Relaxed structures: PtPd2Te3Se3

One point defect at a time was put into PtPd2Te3Se3: Pd vacancy (site 1 of 2); Te-on-Pt antisite. The perfect cell has 36 atoms. Its lattice was held, and the atoms relaxed.

A neutral Pd vacancy (site 1 of 2) in PtPd2Te3Se3 (P3m1), 36-atom cell, relaxed in r2SCAN (VASP):
{"group": "P3m1", "cell": {"a": 7.844, "c": 15.404}, "sites": [["Pd", "1a", 0, 0, 0.675], ["Pd", "3d", 0.0003, 0.5002, 0.0044], ["Pd", "3d", 0.005, 0.5025, 0.6751], ["Pt", "1a", 0, 0, 0.3303], ["Pt", "3d", 0.5004, 0.0008, 0.3285], ["Se", "1c", "2/3", "1/3", 0.0849], ["Se", "1c", "2/3", "1/3", 0.4152], ["Se", "1c", "2/3", "1/3", 0.771], ["Se", "3d", 0.1676, 0.3352, 0.7567], ["Se", "3d", 0.1695, 0.339, 0.4093], ["Se", "3d", 0.1733, 0.3466, 0.0882], ["Te", "1b", "1/3", "2/3", 0.2302], ["Te", "1b", "1/3", "2/3", 0.5763], ["Te", "1b", "1/3", "2/3", 0.9149], ["Te", "3d", 0.3331, 0.1665, 0.2399], ["Te", "3d", 0.3392, 0.1696, 0.587], ["Te", "3d", 0.3403, 0.1701, 0.9105]]}

A neutral Pd vacancy (site 1 of 2) in PtPd2Te3Se3 (P3m1), 36-atom cell, relaxed in PBEsol (VASP):
{"group": "P3m1", "cell": {"a": 7.818, "c": 14.646}, "sites": [["Pd", "1a", 0, 0, 0.6715], ["Pd", "3d", 0.0005, 0.5003, 0.0042], ["Pd", "3d", 0.004, 0.502, 0.6721], ["Pt", "1a", 0, 0, 0.3346], ["Pt", "3d", 0.5008, 0.0015, 0.3333], ["Se", "1c", "2/3", "1/3", 0.0871], ["Se", "1c", "2/3", "1/3", 0.423], ["Se", "1c", "2/3", "1/3", 0.7675], ["Se", "3d", 0.1671, 0.3343, 0.7567], ["Se", "3d", 0.1687, 0.3375, 0.4168], ["Se", "3d", 0.1727, 0.3454, 0.0899], ["Te", "1b", "1/3", "2/3", 0.2314], ["Te", "1b", "1/3", "2/3", 0.572], ["Te", "1b", "1/3", "2/3", 0.9093], ["Te", "3d", 0.3334, 0.1667, 0.2391], ["Te", "3d", 0.3356, 0.1678, 0.9082], ["Te", "3d", 0.338, 0.169, 0.5797]]}

A neutral Te-on-Pt antisite in PtPd2Te3Se3 (P3m1), 36-atom cell, relaxed in r2SCAN (VASP):
{"group": "P3m1", "cell": {"a": 7.844, "c": 15.404}, "sites": [["Pd", "1a", 0, 0, 0.6731], ["Pd", "1a", 0, 0, 0], ["Pd", "3d", 0.0019, 0.5009, 0.9993], ["Pd", "3d", 0.5008, 0.0015, 0.6741], ["Pt", "3d", 0.0023, 0.5011, 0.3348], ["Se", "1c", "2/3", "1/3", 0.0821], ["Se", "1c", "2/3", "1/3", 0.4177], ["Se", "1c", "2/3", "1/3", 0.7605], ["Se", "3d", 0.1674, 0.3348, 0.0806], ["Se", "3d", 0.1678, 0.3356, 0.7543], ["Se", "3d", 0.1854, 0.3708, 0.4272], ["Te", "1a", 0, 0, 0.3405], ["Te", "1b", "1/3", "2/3", 0.2419], ["Te", "1b", "1/3", "2/3", 0.5814], ["Te", "1b", "1/3", "2/3", 0.9068], ["Te", "3d", 0.3351, 0.1675, 0.9092], ["Te", "3d", 0.3353, 0.1677, 0.5832], ["Te", "3d", 0.3548, 0.1774, 0.2359]]}

A neutral Te-on-Pt antisite in PtPd2Te3Se3 (P3m1), 36-atom cell, relaxed in PBEsol (VASP):
{"group": "P3m1", "cell": {"a": 7.818, "c": 14.646}, "sites": [["Pd", "1a", 0, 0, 0.002], ["Pd", "1a", 0, 0, 0.6716], ["Pd", "3d", 0.0031, 0.5015, 0.0003], ["Pd", "3d", 0.5017, 0.0033, 0.6741], ["Pt", "3d", 0.0021, 0.501, 0.3356], ["Se", "1c", "2/3", "1/3", 0.0831], ["Se", "1c", "2/3", "1/3", 0.4216], ["Se", "1c", "2/3", "1/3", 0.7617], ["Se", "3d", 0.167, 0.334, 0.756], ["Se", "3d", 0.1675, 0.335, 0.0844], ["Se", "3d", 0.1855, 0.3711, 0.4309], ["Te", "1a", 0, 0, 0.3408], ["Te", "1b", "1/3", "2/3", 0.2381], ["Te", "1b", "1/3", "2/3", 0.5804], ["Te", "1b", "1/3", "2/3", 0.9035], ["Te", "3d", 0.3341, 0.167, 0.9068], ["Te", "3d", 0.3358, 0.1679, 0.5786], ["Te", "3d", 0.3565, 0.1782, 0.2324]]}
